Relaxed structures: CuGaW2O8

One point defect at a time was put into CuGaW2O8: O vacancy (next to 1 Ga and 1 W); Cu vacancy. The perfect cell has 48 atoms. Its lattice was held, and the atoms relaxed.

CuGaW2O8 (C2/c), relaxed in r2SCAN+D3(BJ):
{"group": "C2/c", "cell": {"a": 9.184, "b": 11.326, "c": 4.901, "beta": 90.55}, "sites": [["Cu", "4e", 0, 0.1615, 0.25], ["Ga", "4e", 0, 0.3331, 0.75], ["O", "8f", 0.1178, 0.3177, 0.0825], ["O", "8f", 0.1213, 0.1955, 0.6078], ["O", "8f", 0.135, 0.4403, 0.5775], ["O", "8f", 0.1432, 0.0489, 0.0582], ["W", "8f", 0.2489, 0.0902, 0.7455]]}

A neutral O vacancy (next to 1 Ga and 1 W) in CuGaW2O8 (C2/c), 48-atom cell, relaxed in r2SCAN:
47
Lattice="-4.5421 -5.6824 -4.9255 -4.5421 5.6824 -4.9255 4.6734 5.6824 -4.8976" pbc="T T T"
O -3.103 6.201 -12.06
O -3.358 3.459 -11.744
Ga -4.412 1.871 -11.053
W -2.164 4.645 -11.116
O -1.001 9.163 -10.386
O -5.729 0.672 -10.251
O -5.613 3.572 -10.308
O -0.9 3.616 -10.304
O -1.124 6.386 -10.223
O -1.21 0.512 -10.094
O -3.115 5.122 -9.571
O -3.426 1.998 -9.391
W -6.809 1.02 -8.7
W -2.175 0.94 -8.567
Ga 0.059 3.746 -8.618
Cu -4.452 3.793 -8.624
W -2.156 6.708 -8.619
Cu 0.061 9.508 -8.582
O -1.04 2.196 -7.959
O -5.715 -0.698 -7.797
O -5.617 2.046 -7.811
O -1.171 5 -7.78
O -1.282 -0.584 -7.657
O -0.956 7.746 -7.742
O -3.209 6.246 -7.104
O 1.16 3.572 -6.995
O -3.273 0.613 -6.917
O -3.444 3.444 -6.897
O 1.36 6.345 -6.927
Cu -4.583 -3.829 -6.217
Ga -4.559 1.912 -6.164
Cu 0.27 1.951 -6.224
W -2.31 4.665 -6.222
W 2.342 4.672 -6.13
W -1.993 -0.63 -5.834
O -1.068 3.591 -5.449
O -0.872 0.755 -5.222
O -3.235 5.093 -4.653
O -3.425 2.028 -4.573
O -3.449 -3.501 -4.496
O -3.388 -0.691 -4.455
O 1.249 4.924 -4.518
O 1.241 2.288 -4.256
W -2.256 0.919 -3.757
Ga -0.137 3.689 -3.831
O -1.073 2.253 -2.949
O -1.296 -0.587 -2.766

A neutral O vacancy (next to 1 Ga and 1 W) in CuGaW2O8 (C2/c), 48-atom cell, relaxed in PBEsol:
47
Lattice="-4.5227 -5.6689 -4.9186 -4.5227 5.6689 -4.9186 4.662 5.6689 -4.8985" pbc="T T T"
O -3.097 6.206 -12.03
O -3.347 3.462 -11.752
W -2.156 4.652 -11.105
Ga -4.391 1.873 -11.043
O -0.976 9.147 -10.365
O -5.571 3.554 -10.299
O -0.891 3.607 -10.304
O -5.704 0.658 -10.241
O -1.118 6.358 -10.218
O -1.182 0.524 -10.101
O -3.116 5.099 -9.544
O -3.403 2.002 -9.378
W -6.788 1.002 -8.685
W -2.157 0.923 -8.56
Ga 0.07 3.737 -8.614
Cu -4.432 3.764 -8.614
W -2.154 6.676 -8.61
Cu 0.071 9.456 -8.582
O -1.017 2.18 -7.942
O -5.697 -0.684 -7.787
O -5.591 2.048 -7.809
O -1.164 4.996 -7.773
O -1.261 -0.609 -7.665
O -0.949 7.732 -7.747
O -3.208 6.249 -7.08
O 1.167 3.563 -6.987
O -3.252 0.598 -6.911
O -3.432 3.445 -6.896
O 1.366 6.328 -6.93
Cu -4.563 -3.803 -6.198
Ga -4.54 1.908 -6.157
Cu 0.264 1.968 -6.213
W -2.299 4.673 -6.21
W 2.352 4.679 -6.131
W -1.976 -0.635 -5.846
O -1.061 3.578 -5.443
O -0.864 0.756 -5.223
O -3.406 2.027 -4.564
O -3.235 5.071 -4.628
O -3.441 -3.498 -4.508
O -3.356 -0.685 -4.451
O 1.258 4.925 -4.516
O 1.229 2.277 -4.274
W -2.233 0.91 -3.751
Ga -0.128 3.683 -3.821
O -1.065 2.243 -2.924
O -1.269 -0.593 -2.777

A neutral O vacancy (next to 1 Ga and 1 W) in CuGaW2O8 (C2/c), 48-atom cell, relaxed in r2SCAN+D3(BJ):
47
Lattice="-4.5281 -5.6631 -4.9161 -4.5281 5.6631 -4.9161 4.6556 5.6631 -4.885" pbc="T T T"
O -3.104 6.184 -12.029
O -3.353 3.446 -11.724
W -2.162 4.63 -11.091
Ga -4.404 1.868 -11.029
O -0.998 9.128 -10.358
O -5.602 3.548 -10.287
O -0.9 3.598 -10.283
O -5.711 0.665 -10.231
O -1.124 6.359 -10.203
O -1.2 0.514 -10.075
O -3.115 5.1 -9.545
O -3.416 1.998 -9.371
W -6.791 1.017 -8.681
Ga 0.056 3.73 -8.598
Cu -4.439 3.776 -8.606
W -2.155 6.684 -8.6
Cu 0.06 9.468 -8.565
W -2.169 0.935 -8.55
O -1.037 2.19 -7.935
O -5.695 -0.689 -7.781
O -5.599 2.045 -7.796
O -1.167 4.986 -7.763
O -0.958 7.725 -7.726
O -1.275 -0.589 -7.645
O -3.209 6.228 -7.085
O 1.157 3.559 -6.981
O -3.268 0.604 -6.904
O -3.432 3.428 -6.884
O 1.352 6.324 -6.911
Cu -4.563 -3.807 -6.206
Ga -4.545 1.905 -6.153
Cu 0.266 1.951 -6.206
W -2.303 4.65 -6.206
W 2.337 4.659 -6.117
W -1.99 -0.634 -5.826
O -1.063 3.574 -5.434
O -0.866 0.746 -5.211
O -3.416 2.028 -4.565
O -3.232 5.074 -4.639
O -3.44 -3.484 -4.491
O 1.244 4.914 -4.506
O -3.383 -0.687 -4.446
O 1.232 2.284 -4.251
W -2.249 0.915 -3.75
Ga -0.133 3.68 -3.818
O -1.073 2.249 -2.94
O -1.283 -0.588 -2.765

A neutral Cu vacancy in CuGaW2O8 (C2/c), 48-atom cell, spin-polarized, relaxed in r2SCAN:
{"group": "C2", "cell": {"a": 13.4, "b": 11.365, "c": 9.216, "beta": 132.85}, "sites": [["Cu", "2b", 0, 0.7878, 0.5], ["Cu", "4c", 0.2493, 0.9624, 0.2492], ["Ga", "2a", 0, 0.7888, 0], ["Ga", "2b", 0, 0.2921, 0.5], ["Ga", "4c", 0.2471, 0.4559, 0.2463], ["O", "4c", 0.0729, 0.9308, 0.1929], ["O", "4c", 0.0729, 0.4308, 0.6924], ["O", "4c", 0.0815, 0.9443, 0.6991], ["O", "4c", 0.085, 0.1856, 0.7214], ["O", "4c", 0.0855, 0.6842, 0.2222], ["O", "4c", 0.0858, 0.4453, 0.2069], ["O", "4c", 0.0979, 0.6739, 0.7415], ["O", "4c", 0.101, 0.1704, 0.2489], ["O", "4c", 0.1515, 0.5773, 0.508], ["O", "4c", 0.1531, 0.0758, 0.0083], ["O", "4c", 0.1628, 0.5647, 0.0276], ["O", "4c", 0.1647, 0.0634, 0.5318], ["O", "4c", 0.165, 0.8049, 0.0477], ["O", "4c", 0.1681, 0.3071, 0.5504], ["O", "4c", 0.1754, 0.8192, 0.5558], ["O", "4c", 0.1864, 0.3248, 0.0596], ["W", "4c", 0.0032, 0.5336, 0.7541], ["W", "4c", 0.0045, 0.0352, 0.2538], ["W", "4c", 0.2462, 0.2165, 0.9987], ["W", "4c", 0.2479, 0.7151, 0.501]]}

A neutral Cu vacancy in CuGaW2O8 (C2/c), 48-atom cell, spin-polarized, relaxed in PBEsol:
{"group": "C2", "cell": {"a": 13.364, "b": 11.338, "c": 9.185, "beta": 132.72}, "sites": [["Cu", "2b", 0, 0.7905, 0.5], ["Cu", "4c", 0.2495, 0.96, 0.2492], ["Ga", "2a", 0, 0.7889, 0], ["Ga", "2b", 0, 0.2917, 0.5], ["Ga", "4c", 0.2468, 0.456, 0.246], ["O", "4c", 0.0737, 0.9309, 0.1927], ["O", "4c", 0.0738, 0.4313, 0.6919], ["O", "4c", 0.081, 0.9434, 0.6984], ["O", "4c", 0.0852, 0.1845, 0.7222], ["O", "4c", 0.0853, 0.4454, 0.2066], ["O", "4c", 0.0856, 0.6835, 0.2233], ["O", "4c", 0.0958, 0.6754, 0.7377], ["O", "4c", 0.0991, 0.1707, 0.2458], ["O", "4c", 0.1536, 0.5762, 0.5121], ["O", "4c", 0.1547, 0.0751, 0.0114], ["O", "4c", 0.1628, 0.5658, 0.0266], ["O", "4c", 0.1647, 0.0642, 0.5312], ["O", "4c", 0.1657, 0.8058, 0.0489], ["O", "4c", 0.1679, 0.3072, 0.5502], ["O", "4c", 0.1758, 0.8193, 0.5565], ["O", "4c", 0.1861, 0.3248, 0.0596], ["W", "4c", 0.0027, 0.535, 0.7523], ["W", "4c", 0.0041, 0.0361, 0.2528], ["W", "4c", 0.2468, 0.2153, 0], ["W", "4c", 0.2484, 0.7139, 0.5023]]}

A neutral Cu vacancy in CuGaW2O8 (C2/c), 48-atom cell, spin-polarized, relaxed in r2SCAN+D3(BJ):
{"group": "C2", "cell": {"a": 13.367, "b": 11.326, "c": 9.184, "beta": 132.84}, "sites": [["Cu", "2b", 0, 0.7882, 0.5], ["Cu", "4c", 0.2494, 0.9619, 0.2494], ["Ga", "2a", 0, 0.7889, 0], ["Ga", "2b", 0, 0.2921, 0.5], ["Ga", "4c", 0.247, 0.4558, 0.2463], ["O", "4c", 0.0732, 0.9304, 0.1929], ["O", "4c", 0.0733, 0.4305, 0.6926], ["O", "4c", 0.0817, 0.9439, 0.6993], ["O", "4c", 0.0849, 0.1852, 0.7212], ["O", "4c", 0.0855, 0.6839, 0.2221], ["O", "4c", 0.0857, 0.4446, 0.2068], ["O", "4c", 0.0977, 0.6741, 0.7403], ["O", "4c", 0.1003, 0.1709, 0.2471], ["O", "4c", 0.1519, 0.5772, 0.509], ["O", "4c", 0.1535, 0.0755, 0.0097], ["O", "4c", 0.1629, 0.565, 0.0279], ["O", "4c", 0.1648, 0.0639, 0.5318], ["O", "4c", 0.165, 0.8054, 0.0473], ["O", "4c", 0.1681, 0.3076, 0.5506], ["O", "4c", 0.175, 0.8197, 0.5555], ["O", "4c", 0.1851, 0.325, 0.0589], ["W", "4c", 0.0031, 0.5336, 0.754], ["W", "4c", 0.0043, 0.0352, 0.2534], ["W", "4c", 0.2461, 0.2166, 0.9992], ["W", "4c", 0.2482, 0.7152, 0.5017]]}
